Relaxed structures: GaAlN2

The amount of Si in GaAlN2 was varied, by putting it in place of one Ga atom (site 1 of 2) in cells of 32 and 16 atoms. In each cell the atoms and the lattice relaxed.

GaAlN2 (Cm), relaxed in PBEsol+D3 (SIESTA):
{"group": "Cm", "cell": {"a": 11.557, "b": 3.143, "c": 5.437, "beta": 118.06}, "sites": [["Al", "2a", 0.2523, 0, 0.9202], ["Al", "2a", 0.4999, 0.5, 0.334], ["Ga", "2a", 0.0015, 0.5, 0.8332], ["Ga", "2a", 0.2491, 0.5, 0.4155], ["N", "2a", 0.0577, 0.5, 0.2312], ["N", "2a", 0.0659, 0, 0.7254], ["N", "2a", 0.3108, 0, 0.6498], ["N", "2a", 0.3129, 0.5, 0.1406]]}

Si substituting for Ga (site 1 of 2) in GaAlN2 (Cm), 12.5% Si, relaxed in r2SCAN (VASP):
32
Lattice="-2.545 -3.152 4.7937 2.545 -3.152 -4.7937 8.9893 -3.152 4.7899" pbc="T T T"
Si 3.95 -3.152 -2.006
Al 6.594 -4.73 -1.611
N 2.632 -3.152 -0.78
Al 8.391 -6.304 0.372
Al 2.665 -4.739 0.388
Al 2.665 -1.565 0.388
Ga 5.34 -6.304 0.813
Ga 5.309 -3.152 0.802
N 10.048 -6.304 1.295
N 4.302 -4.73 1.318
N 7.069 -6.304 1.698
N 1.304 -4.869 1.753
N 1.304 -1.435 1.753
Ga 7.177 -7.882 2.807
Ga 7.177 -4.726 2.807
Ga 1.434 -3.152 2.78
Al 9.843 -6.304 3.165
Al 4.049 -4.726 3.183
Al -1.678 -3.152 3.197
N 2.995 -6.304 3.601
N 8.952 -7.877 3.695
N 8.952 -4.731 3.695
N 3.155 -3.152 3.691
N 5.707 -7.866 4.12
N 5.707 -4.742 4.12
N -0.008 -3.152 4.113
Al 5.878 -6.304 5.185
Ga 8.543 -7.894 5.593
Ga 8.543 -4.714 5.593
N 7.545 -6.304 6.114
N 1.757 -4.726 6.111
N 4.504 -6.304 6.464

Si substituting for Ga (site 1 of 2) in GaAlN2 (Cm), 12.5% Si, relaxed in PBEsol (VASP):
32
Lattice="-2.5462 -3.1513 4.7978 2.5462 -3.1513 -4.7978 8.9913 -3.1513 4.7928" pbc="T T T"
Si 3.949 -3.151 -2.01
Al 6.597 -4.728 -1.614
N 2.632 -3.151 -0.782
Al 8.395 -6.303 0.369
Al 2.665 -4.734 0.388
Al 2.665 -1.568 0.388
Ga 5.341 -6.303 0.813
Ga 5.315 -3.151 0.801
N 10.059 -6.303 1.293
N 4.31 -4.728 1.314
N 7.068 -6.303 1.7
N 1.3 -4.856 1.756
N 1.3 -1.447 1.756
Ga 7.178 -7.88 2.807
Ga 7.178 -4.726 2.807
Ga 1.43 -3.151 2.791
Al 9.844 -6.303 3.169
Al 4.051 -4.726 3.183
Al -1.682 -3.151 3.2
N 2.996 -6.303 3.606
N 8.945 -7.875 3.701
N 8.945 -4.73 3.701
N 3.149 -3.151 3.697
N 5.714 -7.864 4.117
N 5.714 -4.741 4.117
N -0.009 -3.151 4.117
Al 5.882 -6.303 5.187
Ga 8.545 -7.89 5.598
Ga 8.545 -4.715 5.598
N 7.552 -6.303 6.117
N 1.764 -4.726 6.112
N 4.505 -6.303 6.472

Si substituting for Ga (site 1 of 2) in GaAlN2 (Cm), 12.5% Si, relaxed in PBEsol+D3 (SIESTA):
32
Lattice="-2.543 -3.1472 4.7906 2.543 -3.1472 -4.7906 8.9995 -3.1472 4.7961" pbc="T T T"
Si 3.95 -3.147 -2.006
Al 6.601 -4.721 -1.605
N 2.629 -3.147 -0.781
Al 8.399 -6.294 0.376
Al 2.666 -4.725 0.39
Al 2.666 -1.57 0.39
Ga 5.342 -6.294 0.817
Ga 5.32 -3.147 0.805
N 10.059 -6.294 1.301
N 4.309 -4.721 1.317
N 7.072 -6.294 1.704
N 1.301 -4.85 1.751
N 1.301 -1.445 1.751
Ga 7.187 -7.87 2.815
Ga 7.187 -4.719 2.815
Ga 1.437 -3.147 2.785
Al 9.856 -6.294 3.176
Al 4.058 -4.721 3.185
Al -1.675 -3.147 3.198
N 3.002 -6.294 3.601
N 8.955 -7.865 3.705
N 8.955 -4.724 3.705
N 3.155 -3.147 3.694
N 5.717 -7.853 4.121
N 5.717 -4.736 4.121
N -0.005 -3.147 4.112
Al 5.89 -6.294 5.188
Ga 8.555 -7.88 5.602
Ga 8.555 -4.709 5.602
N 7.555 -6.294 6.118
N 1.766 -4.721 6.108
N 4.512 -6.294 6.469

Si substituting for Ga (site 1 of 2) in GaAlN2 (Cm), 25% Si, relaxed in r2SCAN (VASP):
16
Lattice="5.7407 -1.5811 0.0206 3.2234 1.5717 4.7968 -2.5125 -3.1539 4.7796" pbc="T T T"
N 4.282 -1.583 1.325
N 1.297 -1.429 1.768
Si 1.413 0.002 2.798
Al 4.054 -1.579 3.19
N 3.016 0.001 3.605
N 3.181 -3.151 3.711
N 5.827 -1.577 4.032
N -0.022 -3.171 4.109
Al 0.122 -1.591 5.179
Al 5.868 -0.006 5.207
Ga 2.8 -3.158 5.613
Ga 2.786 -0.009 5.597
N 1.768 -1.583 6.111
N 4.532 -3.309 6.575
Ga 4.668 -1.584 7.575
Al 1.538 -1.576 7.972

Si substituting for Ga (site 1 of 2) in GaAlN2 (Cm), 25% Si, relaxed in PBEsol (VASP):
16
Lattice="5.7505 -1.578 0.0179 3.2265 1.5679 4.8037 -2.5184 -3.1455 4.7885" pbc="T T T"
N 4.295 -1.58 1.324
N 1.294 -1.446 1.768
Si 1.413 -0.001 2.798
Al 4.061 -1.573 3.194
N 3.016 0.002 3.612
N 3.175 -3.144 3.719
N 5.834 -1.574 4.034
N -0.022 -3.162 4.116
Al 0.125 -1.583 5.186
Al 5.876 -0.008 5.212
Ga 2.804 -3.152 5.62
Ga 2.788 -0.006 5.601
N 1.78 -1.578 6.117
N 4.535 -3.282 6.581
Ga 4.667 -1.579 7.606
Al 1.539 -1.573 7.983

Si substituting for Ga (site 1 of 2) in GaAlN2 (Cm), 25% Si, relaxed in PBEsol+D3 (SIESTA):
16
Lattice="5.7557 -1.5744 0.0248 3.2345 1.5621 4.8056 -2.5139 -3.1343 4.7834" pbc="T T T"
N 4.296 -1.578 1.33
N 1.295 -1.448 1.766
Si 1.417 -0.002 2.797
Al 4.073 -1.565 3.201
N 3.022 0.002 3.607
N 3.184 -3.134 3.721
N 5.841 -1.571 4.038
N -0.019 -3.152 4.117
Al 0.135 -1.576 5.184
Al 5.886 -0.014 5.217
Ga 2.814 -3.142 5.623
Ga 2.803 -0.006 5.596
N 1.786 -1.571 6.117
N 4.546 -3.267 6.58
Ga 4.683 -1.574 7.616
Al 1.555 -1.568 7.985
